Relaxed structures: NbWS4

The amount of In in NbWS4 was varied, by putting it in place of one W atom in cells of 36 and 24 atoms. In each cell the atoms and the lattice relaxed.

In substituting for W in NbWS4 (P-3m1), 16.7% In, relaxed in PBE+D3(BJ) (VASP):
{"group": "P31m", "cell": {"a": 5.663, "c": 23.894}, "sites": [["In", "1a", 0, 0, 0.1255], ["Nb", "1a", 0, 0, 0.6249], ["Nb", "2b", "1/3", "2/3", 0.6249], ["Nb", "3c", 0, 0.3332, 0.3748], ["S", "1a", 0, 0, 0.3084], ["S", "1a", 0, 0, 0.4406], ["S", "1a", 0, 0, 0.8109], ["S", "1a", 0, 0, 0.9394], ["S", "2b", "1/3", "2/3", 0.3091], ["S", "2b", "1/3", "2/3", 0.4406], ["S", "2b", "1/3", "2/3", 0.8108], ["S", "2b", "1/3", "2/3", 0.939], ["S", "3c", 0, 0.3333, 0.6909], ["S", "3c", 0, 0.3333, 0.5592], ["S", "3c", 0, 0.3669, 0.0584], ["S", "3c", 0, 0.368, 0.1921], ["W", "2b", "1/3", "2/3", 0.1253], ["W", "3c", 0, 0.3333, 0.875]]}

In substituting for W in NbWS4 (P-3m1), 25% In, relaxed in PBE+D3(BJ) (VASP):
24
Lattice="3.2596 0 0 -1.6298 2.8229 0 0 0 48.2742" pbc="T T T"
S 1.63 0.941 1.247
In 0 1.882 3.014
S 1.63 0.941 4.777
S 0 1.882 7.621
Nb 1.63 0.941 9.198
S 0 1.882 10.779
S 1.63 0.941 13.605
Nb 0 1.882 15.178
S 1.63 0.941 16.762
S 0 1.882 19.632
W 1.63 0.941 21.17
S 0 1.882 22.706
S 1.63 0.941 25.621
W 0 1.882 27.157
S 1.63 0.941 28.695
S 0 1.882 31.569
Nb 1.63 0.941 33.151
S 0 1.882 34.725
S 1.63 0.941 37.551
Nb 0 1.882 39.125
S 1.63 0.941 40.707
S 0 1.882 43.566
W 1.63 0.941 45.099
S 0 1.882 46.635
